Relaxed structures: ZrTa2Nb3N6

A uniaxial stress strained ZrTa2Nb3N6 along [001]. Positive strain is tensile. Indices refer to the conventional cell of the ordered crystal (Cm). The atoms and the rest of the lattice relaxed, so that the only stress is the imposed one.

ZrTa2Nb3N6 (Cm), -1.5% uniaxial strain along [001], relaxed in PBEsol:
{"group": "Cm", "cell": {"a": 12.195, "b": 2.996, "c": 7.444, "beta": 111.32}, "sites": [["N", "2a", 0.0022, 0, 0.0031], ["N", "2a", 0.1646, 0.5, 0.3224], ["N", "2a", 0.1683, 0, 0.8397], ["N", "2a", 0.3333, 0.5, 0.1676], ["N", "2a", 0.3376, 0, 0.6712], ["N", "2a", 0.4941, 0, 0.4961], ["Nb", "2a", 0.0288, 0.5, 0.8053], ["Nb", "2a", 0.3077, 0.5, 0.863], ["Nb", "2a", 0.3602, 0.5, 0.4747], ["Ta", "2a", 0.1948, 0, 0.1378], ["Ta", "2a", 0.47, 0, 0.1912], ["Zr", "2a", 0.1386, 0, 0.5279]]}

ZrTa2Nb3N6 (Cm), -0.75% uniaxial strain along [001], relaxed in PBEsol:
{"group": "Cm", "cell": {"a": 12.183, "b": 2.99, "c": 7.501, "beta": 111.49}, "sites": [["N", "2a", 0.0022, 0, 0.0032], ["N", "2a", 0.1646, 0.5, 0.3222], ["N", "2a", 0.1684, 0, 0.8399], ["N", "2a", 0.3333, 0.5, 0.1675], ["N", "2a", 0.3375, 0, 0.671], ["N", "2a", 0.4941, 0, 0.4962], ["Nb", "2a", 0.0287, 0.5, 0.8051], ["Nb", "2a", 0.3078, 0.5, 0.8633], ["Nb", "2a", 0.3601, 0.5, 0.4743], ["Ta", "2a", 0.1947, 0, 0.1375], ["Ta", "2a", 0.4701, 0, 0.1915], ["Zr", "2a", 0.1387, 0, 0.5282]]}

ZrTa2Nb3N6 (Cm), +0.75% uniaxial strain along [001], relaxed in PBEsol:
{"group": "Cm", "cell": {"a": 12.162, "b": 2.98, "c": 7.614, "beta": 111.83}, "sites": [["N", "2a", 0.0021, 0, 0.0033], ["N", "2a", 0.1647, 0.5, 0.322], ["N", "2a", 0.1684, 0, 0.8404], ["N", "2a", 0.3332, 0.5, 0.1673], ["N", "2a", 0.3374, 0, 0.6707], ["N", "2a", 0.4941, 0, 0.4964], ["Nb", "2a", 0.0286, 0.5, 0.8051], ["Nb", "2a", 0.3079, 0.5, 0.8636], ["Nb", "2a", 0.36, 0.5, 0.4739], ["Ta", "2a", 0.1944, 0, 0.1371], ["Ta", "2a", 0.4703, 0, 0.1917], ["Zr", "2a", 0.1389, 0, 0.5286]]}

ZrTa2Nb3N6 (Cm), +1.5% uniaxial strain along [001], relaxed in PBEsol:
{"group": "Cm", "cell": {"a": 12.152, "b": 2.975, "c": 7.671, "beta": 111.99}, "sites": [["N", "2a", 0.0021, 0, 0.0034], ["N", "2a", 0.1647, 0.5, 0.3218], ["N", "2a", 0.1684, 0, 0.8406], ["N", "2a", 0.3332, 0.5, 0.1671], ["N", "2a", 0.3373, 0, 0.6705], ["N", "2a", 0.4942, 0, 0.4966], ["Nb", "2a", 0.0286, 0.5, 0.8052], ["Nb", "2a", 0.3078, 0.5, 0.8637], ["Nb", "2a", 0.36, 0.5, 0.4738], ["Ta", "2a", 0.1944, 0, 0.1369], ["Ta", "2a", 0.4704, 0, 0.1917], ["Zr", "2a", 0.1389, 0, 0.5287]]}

ZrTa2Nb3N6 (Cm), +1.5% uniaxial strain along [001], other dimensions held, relaxed in PBEsol:
{"group": "Cm", "cell": {"a": 12.198, "b": 2.985, "c": 7.671, "beta": 111.95}, "sites": [["N", "2a", 0.0021, 0, 0.0034], ["N", "2a", 0.1647, 0.5, 0.3217], ["N", "2a", 0.1684, 0, 0.8407], ["N", "2a", 0.3332, 0.5, 0.1671], ["N", "2a", 0.3374, 0, 0.6706], ["N", "2a", 0.4941, 0, 0.4965], ["Nb", "2a", 0.0286, 0.5, 0.8052], ["Nb", "2a", 0.3079, 0.5, 0.8637], ["Nb", "2a", 0.36, 0.5, 0.4739], ["Ta", "2a", 0.1944, 0, 0.137], ["Ta", "2a", 0.4704, 0, 0.1916], ["Zr", "2a", 0.1389, 0, 0.5286]]}
